Crystal record: MnCu4ZnGaSn (P4/mmm)

MnCu4ZnGaSn was built from MnCu4ZnGa2 (P4/mmm) by making a 1 + 1 superlattice of Ga and In (001) planes, then replacing In by Sn.

Method
The geometry is from PBEsol (our DFT code, 420 eV cutoff) under symmetry constraints. Values from the machine-learned potential MACE-MPA-0 follow a separate relaxation.

Computing times, on virtual CPUs of a shared AMD EPYC server
Method | k-points | One run
PBEsol (our DFT code) | 10×10×6 | 1.9 min on 1 CPU
r2SCAN (VASP) | 10×10×6 | not given
TM (VASP) | 10×10×6 | not given
MACE-MPA-0 | n/a | under 1 s on 1 CPU
PBEsol+DMFT (w2dynamics) | 10×10×8 | not given
One run is the wall time to compute the 8-atom cell from scratch, at fixed geometry with those k-points, plus any analysis of its bands, orbitals and charges, which differs between methods. DMFT's k-points and times are for primitive cells, which can have fewer atoms, and one run covers its bands and all the iterations of its loop.

The cell's proportions changed by 22% as it relaxed. A machine-learned potential finds that this structure, once disturbed, distorts and gains at least 31 meV per atom. The formation energy's elemental references include antiferromagnetic fcc Mn. The density of states is a broadened average over interpolated bands, and can be 20% or more from the value at the Fermi level itself. Bulk MnCu4ZnGaSn was computed with parallel spins. At its relaxed geometry under PBEsol, the lower of two antiparallel starts ends about 45 meV per magnetic atom higher, and no other order was tried.

Structure
The crystal is tetragonal (P4/mmm). Its primitive cell in extended XYZ format, in Å:
8
Lattice="4.2843 0 0 0 4.2843 0 0 0 5.9146" pbc="T T T"
Mn 0 0 0
Cu 0 2.142 1.362
Cu 0 2.142 4.553
Cu 2.142 0 1.362
Cu 2.142 0 4.553
Zn 2.142 2.142 2.957
Sn 0 0 2.957
Ga 2.142 2.142 0

Stability
At 0 K, PBEsol finds it unstable, with imaginary vibration at the zone centre (down to 57i cm⁻¹). In PBEsol it is unstable against its elements.

Properties
Formation energy (eV/atom): PBEsol gives 0.031, MACE-MPA-0 gives 0.005
Spin moment per atom (μB): PBEsol gives 0.46
Volume per atom (Å³): PBEsol gives 13.57, MACE-MPA-0 gives 14.43
Density of states at E_F (states/eV per atom): PBEsol gives 0.33

It has no band gap in PBEsol. The hybrid HSE06 in our DFT code has no result, as it relaxes the parent to another structure. The hybrid HSE12s in our DFT code has no result, as it relaxes the parent to another structure. Dynamical mean-field theory (PBEsol+DMFT in w2dynamics; U = 6 eV and J = 0.76 eV on Mn d) describes the paramagnet at 600 K. Such results depend on U and J. The paramagnet is a bad metal, in which d electrons of Mn scatter too strongly to form quasiparticles, so it has no mass enhancement. It has unscreened d moments of up to 3.3 μB.